Crystal record: AlGa3As2Sb2 (P1)

This crystal was derived from Al2AsSb (R3m; itself made from InAs by substitution) by replacing 75% of the Al by Ga in an ordered pattern, then rearranging the Ga and Al atoms into a pattern of space group P1.

PBE: plane-wave DFT (VASP), gave the structure
PET-OMat-S: machine-learned potential, relaxed for itself

Computing times, on virtual CPUs of a shared server
Method | k-points | One run
PBE (VASP) | 4×4×3 | 6.4 min on 2 CPUs
r2SCAN (VASP) | 4×4×3 | 7.6 min on 4 CPUs
HSE06 (VASP) | 2×2×2 | 5.7 min on 8 CPUs
PET-OMat-S | n/a | under 1 s on 1 CPU
One run is the wall time to compute the 16-atom cell from scratch, at fixed geometry with those k-points, plus any analysis of its bands, orbitals and charges, which differs between methods.

The crystal is triclinic (P1). Its primitive cell in fractional coordinates:
a, b, c = 7.343, 7.326, 8.483 Å; α, β, γ = 89.99°, 106.8°, 99.66°
Ga 0.8881 0.3146 0.9716
Ga 0.8887 0.3138 0.4721
Ga 0.8879 0.813 0.2225
Ga 0.3602 0.0592 0.59
Ga 0.3602 0.5595 0.8395
Ga 0.3603 0.5594 0.3409
Al 0.8916 0.8143 0.7225
Al 0.3559 0.0588 0.0893
As 0.9977 0.9982 0.9988
As 0.0002 0.9986 0.5005
As 0.0007 0.4988 0.2501
As 0.0004 0.5 0.7498
Sb 0.4995 0.7489 0.1251
Sb 0.502 0.7497 0.6255
Sb 0.4997 0.2489 0.875
Sb 0.5002 0.2488 0.3751

At 0 K, PET-OMat-S finds no imaginary vibration at the zone centre. In PBE another ordering, of space group P1, lies 8 meV/atom lower.

Method | Formation energy (eV/atom) | Volume per atom (Å³) | Bulk modulus (GPa)
PBE | −0.234 | 26.88 | n/a
PET-OMat-S | −0.223 | 26.89 | 52

It has no band gap in PBE.